Relaxed structures: SrLaAsSe

In SrLaAsSe, one Se atom in 7 was replaced by P, Br or Bi. All runs used one cell of 28 atoms, in which the atoms and the lattice relaxed.

SrLaAsSe (R3m), relaxed in r2SCAN (VASP):
{"group": "R3m", "cell": {"a": 4.42, "c": 21.706}, "sites": [["As", "3a", 0, 0, 0.2469], ["La", "3a", 0, 0, 0.507], ["Se", "3a", 0, 0, 0.755], ["Sr", "3a", 0, 0, 0]]}

P substituting for Se in SrLaAsSe (R3m), 1 in 7, spin-polarized, relaxed in r2SCAN (VASP):
{"group": "R3", "cell": {"a": 11.685, "c": 21.649}, "sites": [["As", "3a", 0, 0, 0.3244], ["As", "9b", 0.0461, 0.2379, 0.9914], ["As", "9b", 0.1408, 0.7132, 0.3238], ["La", "3a", 0, 0, 0.0652], ["La", "9b", 0.0462, 0.2329, 0.7339], ["La", "9b", 0.1431, 0.7148, 0.0649], ["P", "3a", 0, 0, 0.8127], ["Se", "9b", 0.047, 0.2368, 0.4831], ["Se", "9b", 0.1431, 0.7134, 0.8166], ["Sr", "3a", 0, 0, 0.5717], ["Sr", "9b", 0.0478, 0.2384, 0.2381], ["Sr", "9b", 0.1458, 0.7136, 0.5694]]}

P substituting for Se in SrLaAsSe (R3m), 1 in 7, spin-polarized, relaxed in PBEsol (GPAW):
{"group": "R3", "cell": {"a": 11.551, "c": 21.33}, "sites": [["As", "3a", 0, 0, 0.0386], ["As", "9b", 0.0459, 0.238, 0.7058], ["As", "9b", 0.1407, 0.7132, 0.038], ["La", "3a", 0, 0, 0.7799], ["La", "9b", 0.0461, 0.2329, 0.4486], ["La", "9b", 0.1431, 0.7149, 0.7797], ["P", "3a", 0, 0, 0.527], ["Se", "9b", 0.0473, 0.237, 0.1973], ["Se", "9b", 0.1431, 0.7134, 0.5307], ["Sr", "3a", 0, 0, 0.2856], ["Sr", "9b", 0.0477, 0.2384, 0.952], ["Sr", "9b", 0.1458, 0.7133, 0.2835]]}

Br substituting for Se in SrLaAsSe (R3m), 1 in 7, relaxed in r2SCAN (VASP):
{"group": "R3", "cell": {"a": 11.689, "c": 21.703}, "sites": [["As", "3a", 0, 0, 0.1046], ["As", "9b", 0.0485, 0.8121, 0.7699], ["As", "9b", 0.1452, 0.4296, 0.1061], ["Br", "3a", 0, 0, 0.6089], ["La", "3a", 0, 0, 0.3637], ["La", "9b", 0.0459, 0.8094, 0.03], ["La", "9b", 0.1357, 0.4189, 0.3663], ["Se", "9b", 0.049, 0.8093, 0.279], ["Se", "9b", 0.1418, 0.4269, 0.6123], ["Sr", "3a", 0, 0, 0.8566], ["Sr", "9b", 0.0494, 0.803, 0.5218], ["Sr", "9b", 0.1437, 0.4299, 0.8573]]}

Br substituting for Se in SrLaAsSe (R3m), 1 in 7, relaxed in PBEsol (GPAW):
{"group": "R3", "cell": {"a": 11.552, "c": 21.392}, "sites": [["As", "3a", 0, 0, 0.676], ["As", "9b", 0.0484, 0.8121, 0.3414], ["As", "9b", 0.1453, 0.4296, 0.6775], ["Br", "3a", 0, 0, 0.1809], ["La", "3a", 0, 0, 0.9345], ["La", "9b", 0.0459, 0.8093, 0.6009], ["La", "9b", 0.1362, 0.4196, 0.937], ["Se", "9b", 0.049, 0.8093, 0.8506], ["Se", "9b", 0.1418, 0.4271, 0.184], ["Sr", "3a", 0, 0, 0.4285], ["Sr", "9b", 0.0496, 0.8036, 0.0936], ["Sr", "9b", 0.1436, 0.4298, 0.429]]}

Bi substituting for Se in SrLaAsSe (R3m), 1 in 7, spin-polarized, relaxed in r2SCAN (VASP):
{"group": "R3", "cell": {"a": 11.789, "c": 21.717}, "sites": [["As", "3a", 0, 0, 0.1042], ["As", "9b", 0.0499, 0.8123, 0.7694], ["As", "9b", 0.1451, 0.4283, 0.1053], ["Bi", "3a", 0, 0, 0.6095], ["La", "3a", 0, 0, 0.3656], ["La", "9b", 0.0458, 0.8093, 0.0306], ["La", "9b", 0.1369, 0.4205, 0.3646], ["Se", "9b", 0.0439, 0.81, 0.2796], ["Se", "9b", 0.1434, 0.4328, 0.6124], ["Sr", "3a", 0, 0, 0.8559], ["Sr", "9b", 0.0509, 0.8002, 0.5228], ["Sr", "9b", 0.1422, 0.4301, 0.8578]]}

Bi substituting for Se in SrLaAsSe (R3m), 1 in 7, spin-polarized, relaxed in PBEsol (GPAW):
{"group": "R3", "cell": {"a": 11.639, "c": 21.444}, "sites": [["As", "3a", 0, 0, 0.0386], ["As", "9b", 0.0502, 0.2384, 0.7045], ["As", "9b", 0.1459, 0.7168, 0.0399], ["Bi", "3a", 0, 0, 0.5337], ["La", "3a", 0, 0, 0.778], ["La", "9b", 0.0497, 0.2457, 0.4453], ["La", "9b", 0.1427, 0.7124, 0.7794], ["Se", "9b", 0.0445, 0.2344, 0.1968], ["Se", "9b", 0.143, 0.7107, 0.5298], ["Sr", "3a", 0, 0, 0.2862], ["Sr", "9b", 0.0453, 0.2367, 0.9513], ["Sr", "9b", 0.1337, 0.7175, 0.2866]]}
